Relaxed structures: Ge3Si11

The amount of B in Ge3Si11 was varied, by putting it in place of one Si atom (site 4 of 11) in cells of 28 and 14 atoms. In each cell the atoms and the lattice relaxed.

B substituting for Si (site 4 of 11) in Ge3Si11 (Imm2), 4.55% B, relaxed in PBEsol (VASP):
28
Lattice="3.8359 3.8326 0 3.8356 -3.8323 0 1.9179 1.9163 -18.9495" pbc="T T T"
Ge 5.754 0 -17.575
Ge 5.754 3.833 -17.587
Si 1.935 1.913 -16.168
Si 5.736 1.919 -16.168
Ge 7.672 1.916 -14.797
Ge 3.836 1.916 -14.726
Si 3.837 -0.038 -13.335
Si 7.671 0.038 -13.335
Si 5.754 0 -11.984
Si 5.754 3.833 -11.985
Si 2.107 1.916 -10.608
Si 5.565 1.917 -10.608
Si 3.836 -1.916 -9.468
B 3.836 1.916 -9.469
Si 3.836 0.189 -8.325
Si 3.836 3.643 -8.325
Si 1.918 0 -6.952
Si 5.754 0 -6.953
Si 5.716 -1.915 -5.598
Si 5.792 1.916 -5.598
Ge 3.836 1.916 -4.214
Ge 3.836 -1.916 -4.142
Si 3.833 0.018 -2.764
Si 3.838 3.814 -2.764
Si 1.918 0 -1.399
Si 5.754 0 -1.409
Si 5.747 -1.911 -0.045
Si 5.76 1.911 -0.045

B substituting for Si (site 4 of 11) in Ge3Si11 (Imm2), 9.09% B, spin-polarized, relaxed in PBEsol (VASP):
14
Lattice="0 -3.7883 0 -3.7863 0 0 1.8931 -1.8941 -18.8457" pbc="T T T"
Ge -1.893 -3.788 -17.462
Si -1.893 -1.894 -16.035
Ge 0 -1.894 -14.614
Si 0 -3.788 -13.165
Si -1.893 -3.788 -11.808
Si -1.893 -1.894 -10.377
B 0 -1.894 -9.415
Si 0 -3.788 -8.455
Si -1.893 -3.788 -7.022
Si -1.893 -1.894 -5.667
Ge 0 -1.894 -4.218
Si 0 -3.788 -2.795
Si -1.893 -3.788 -1.417
Si -1.893 -1.894 -0.046
